Relaxed structures: SrAl2Sb2

In SrAl2Sb2, every Al atom was replaced by Sn or Tl. Each began in the structure of SrAl2Sb2, and the atoms and the lattice relaxed within its symmetry.

SrAl2Sb2 (R-3m), relaxed in PBEsol (VASP):
{"group": "R-3m", "cell": {"a": 4.355, "c": 27.0}, "sites": [["Al", "6c", 0, 0, 0.4529], ["Sb", "6c", 0, 0, 0.2528], ["Sr", "3a", 0, 0, 0]]}

SrSn2Sb2 (R-3m), unstable to distortion according to a learned potential, relaxed in PBEsol (VASP):
{"group": "R-3m", "cell": {"a": 4.414, "c": 32.233}, "sites": [["Sb", "6c", 0, 0, 0.2676], ["Sn", "6c", 0, 0, 0.4452], ["Sr", "3a", 0, 0, 0]]}

SrTl2Sb2 (R-3m), relaxed in PBEsol (VASP):
{"group": "R-3m", "cell": {"a": 4.645, "c": 28.019}, "sites": [["Sb", "6c", 0, 0, 0.2619], ["Sr", "3a", 0, 0, 0], ["Tl", "6c", 0, 0, 0.4485]]}

SrSn2Sb2 (R-3m), held on the lattice of SrAl2Sb2, relaxed in r2SCAN (VASP):
{"group": "R-3m", "cell": {"a": 4.38, "c": 27.267}, "sites": [["Sb", "6c", 0, 0, 0.2671], ["Sn", "6c", 0, 0, 0.4472], ["Sr", "3a", 0, 0, 0]]}

SrSn2Sb2 (R-3m), held on the lattice of SrAl2Sb2, relaxed in PBEsol (VASP):
{"group": "R-3m", "cell": {"a": 4.355, "c": 27.0}, "sites": [["Sb", "6c", 0, 0, 0.2679], ["Sn", "6c", 0, 0, 0.447], ["Sr", "3a", 0, 0, 0]]}
